Relaxed structures: NbSi2

Shear strain was applied to NbSi2 between [100] and [001]. The strain is the decrease of the right angle between them, in hundredths of a radian. Only the atoms relaxed in the strained cells.

NbSi2 (I4/mmm), relaxed in r2SCAN (VASP):
{"group": "I4/mmm", "cell": {"a": 3.272, "c": 8.201}, "sites": [["Nb", "2a", 0, 0, 0], ["Si", "4e", 0, 0, 0.3314]]}

NbSi2 (I4/mmm), relaxed in vdW-DF-cx (SIESTA):
{"group": "I4/mmm", "cell": {"a": 3.273, "c": 8.238}, "sites": [["Nb", "2a", 0, 0, 0], ["Si", "4e", 0, 0, 0.3319]]}

NbSi2 (I4/mmm), +2.25% shear strain between [100] and [001], relaxed in r2SCAN (VASP):
{"group": "C2/m", "cell": {"a": 8.761, "b": 3.272, "c": 3.272, "beta": 110.63}, "sites": [["Nb", "2a", 0, 0, 0], ["Si", "4i", 0.1685, 0.5, 0.666]]}

NbSi2 (I4/mmm), +2.25% shear strain between [100] and [001], relaxed in PBEsol (VASP):
{"group": "C2/m", "cell": {"a": 8.753, "b": 3.254, "c": 3.254, "beta": 110.53}, "sites": [["Nb", "2a", 0, 0, 0], ["Si", "4i", 0.1684, 0.5, 0.6662]]}

NbSi2 (I4/mmm), +2.25% shear strain between [100] and [001], relaxed in LDA (Quantum ESPRESSO):
{"group": "C2/m", "cell": {"a": 8.706, "b": 3.238, "c": 3.239, "beta": 110.54}, "sites": [["Nb", "2a", 0, 0, 0], ["Si", "4i", 0.1682, 0.5, 0.6657]]}

NbSi2 (I4/mmm), +2.25% shear strain between [100] and [001], relaxed in vdW-DF-cx (SIESTA):
{"group": "C2/m", "cell": {"a": 8.797, "b": 3.273, "c": 3.274, "beta": 110.55}, "sites": [["Nb", "2a", 0, 0, 0], ["Si", "4i", 0.168, 0.5, 0.6655]]}

NbSi2 (I4/mmm), +4.5% shear strain between [100] and [001], relaxed in r2SCAN (VASP):
{"group": "C2/m", "cell": {"a": 8.694, "b": 3.272, "c": 3.273, "beta": 109.51}, "sites": [["Nb", "2a", 0, 0, 0], ["Si", "4i", 0.1683, 0.5, 0.663]]}

NbSi2 (I4/mmm), +4.5% shear strain between [100] and [001], relaxed in PBEsol (VASP):
{"group": "C2/m", "cell": {"a": 8.686, "b": 3.254, "c": 3.255, "beta": 109.41}, "sites": [["Nb", "2a", 0, 0, 0], ["Si", "4i", 0.1683, 0.5, 0.6635]]}

NbSi2 (I4/mmm), +4.5% shear strain between [100] and [001], relaxed in LDA (Quantum ESPRESSO):
{"group": "C2/m", "cell": {"a": 8.639, "b": 3.238, "c": 3.239, "beta": 109.42}, "sites": [["Nb", "2a", 0, 0, 0], ["Si", "4i", 0.1681, 0.5, 0.6629]]}

NbSi2 (I4/mmm), +4.5% shear strain between [100] and [001], relaxed in vdW-DF-cx (SIESTA):
{"group": "C2/m", "cell": {"a": 8.729, "b": 3.273, "c": 3.274, "beta": 109.43}, "sites": [["Nb", "2a", 0, 0, 0], ["Si", "4i", 0.1678, 0.5, 0.663]]}

NbSi2 (I4/mmm), +6.75% shear strain between [100] and [001], relaxed in r2SCAN (VASP):
{"group": "C2/m", "cell": {"a": 8.627, "b": 3.272, "c": 3.274, "beta": 108.38}, "sites": [["Nb", "2a", 0, 0, 0], ["Si", "4i", 0.1679, 0.5, 0.6595]]}

NbSi2 (I4/mmm), +6.75% shear strain between [100] and [001], relaxed in PBEsol (VASP):
{"group": "C2/m", "cell": {"a": 8.619, "b": 3.254, "c": 3.256, "beta": 108.28}, "sites": [["Nb", "2a", 0, 0, 0], ["Si", "4i", 0.168, 0.5, 0.6604]]}

NbSi2 (I4/mmm), +6.75% shear strain between [100] and [001], relaxed in LDA (Quantum ESPRESSO):
{"group": "C2/m", "cell": {"a": 8.573, "b": 3.238, "c": 3.24, "beta": 108.29}, "sites": [["Nb", "2a", 0, 0, 0], ["Si", "4i", 0.1678, 0.5, 0.6597]]}

NbSi2 (I4/mmm), +6.75% shear strain between [100] and [001], relaxed in vdW-DF-cx (SIESTA):
{"group": "C2/m", "cell": {"a": 8.662, "b": 3.273, "c": 3.275, "beta": 108.3}, "sites": [["Nb", "2a", 0, 0, 0], ["Si", "4i", 0.1676, 0.5, 0.6598]]}
